Relaxed structures: EuY2Se4

In EuY2Se4, one Y atom in 8 was replaced by Ca, Sr or Cd. All runs used one cell of 28 atoms, in which the atoms and the lattice relaxed.

Ca substituting for Y in EuY2Se4 (I-42d), 1 in 8, spin-polarized, relaxed in PBE:
28
Lattice="0.0275 0 8.7992 0 -8.8523 0 8.8693 0 0.0276" pbc="T T T"
Eu 4.41 -4.44 0.028
Se 1.523 -5.093 0.501
Se 7.302 -3.773 0.543
Y 1.071 -2.242 1.101
Y 7.783 -6.622 1.157
Se 1.542 -8.273 1.644
Se 7.299 -0.631 1.685
Eu 4.428 -8.823 2.207
Se 5.133 -5.968 2.706
Se 3.836 -2.823 2.741
Ca 2.228 -5.513 3.307
Y 6.662 -3.329 3.32
Se 8.191 -5.968 3.935
Se 0.619 -2.823 3.872
Eu 0.028 -8.823 4.406
Se 2.913 -8.273 4.969
Se 6.026 -0.631 4.956
Y 5.541 -6.622 5.484
Y 3.384 -2.242 5.512
Se 2.932 -5.093 6.112
Se 6.023 -3.773 6.098
Eu 0.045 -4.44 6.585
Se 0.661 -1.562 7.137
Se 8.245 -7.307 7.175
Y 2.241 -7.753 7.706
Y 6.676 -1.081 7.72
Se 5.107 -7.307 8.265
Se 3.822 -1.562 8.276

Sr substituting for Y in EuY2Se4 (I-42d), 1 in 8, spin-polarized, relaxed in PBE:
28
Lattice="0.0515 0 8.8448 0 -8.8543 0 8.9293 0 0.0517" pbc="T T T"
Eu 4.441 -4.432 0.046
Se 1.502 -5.071 0.451
Se 7.337 -3.77 0.562
Y 1.014 -2.239 1.09
Y 7.832 -6.621 1.184
Se 1.554 -8.292 1.644
Se 7.347 -0.623 1.705
Eu 4.466 -8.838 2.209
Se 5.23 -5.994 2.701
Se 3.9 -2.817 2.787
Sr 2.252 -5.55 3.33
Y 6.716 -3.348 3.356
Se 0.603 -2.817 3.872
Se 8.203 -5.994 4.01
Eu 0.038 -8.838 4.451
Se 2.949 -8.292 5.015
Se 6.086 -0.623 5.006
Y 5.601 -6.621 5.527
Y 3.489 -2.239 5.569
Se 6.095 -3.77 6.149
Se 3.001 -5.071 6.209
Eu 0.063 -4.432 6.614
Se 8.324 -7.304 7.249
Se 0.68 -1.555 7.172
Y 2.277 -7.746 7.752
Y 6.742 -1.063 7.778
Se 5.16 -7.304 8.307
Se 3.875 -1.555 8.333

Cd substituting for Y in EuY2Se4 (I-42d), 1 in 8, spin-polarized, relaxed in PBE:
28
Lattice="0.0526 0 8.7832 0 -8.9109 0 8.8497 0 0.0528" pbc="T T T"
Eu 4.433 -4.479 0.089
Se 1.593 -5.18 0.591
Se 7.32 -3.822 0.569
Y 1.073 -2.285 1.096
Y 7.814 -6.692 1.165
Se 1.516 -8.408 1.614
Se 7.25 -0.626 1.691
Eu 4.394 -8.819 2.241
Se 3.87 -2.776 2.739
Se 5.101 -5.971 2.774
Cd 2.232 -5.311 3.307
Y 6.657 -3.323 3.333
Se 8.213 -5.971 3.892
Se 0.594 -2.776 3.875
Eu 0.07 -8.819 4.373
Se 2.948 -8.408 4.999
Se 6.063 -0.626 4.976
Y 5.5 -6.692 5.502
Y 3.391 -2.285 5.518
Se 2.871 -5.18 6.023
Se 5.994 -3.822 6.098
Eu 8.881 -4.479 6.578
Se 0.669 -1.608 7.128
Se 8.273 -7.356 7.176
Y 2.258 -7.888 7.699
Y 6.683 -1.095 7.725
Se 5.093 -7.356 8.273
Se 3.848 -1.608 8.269
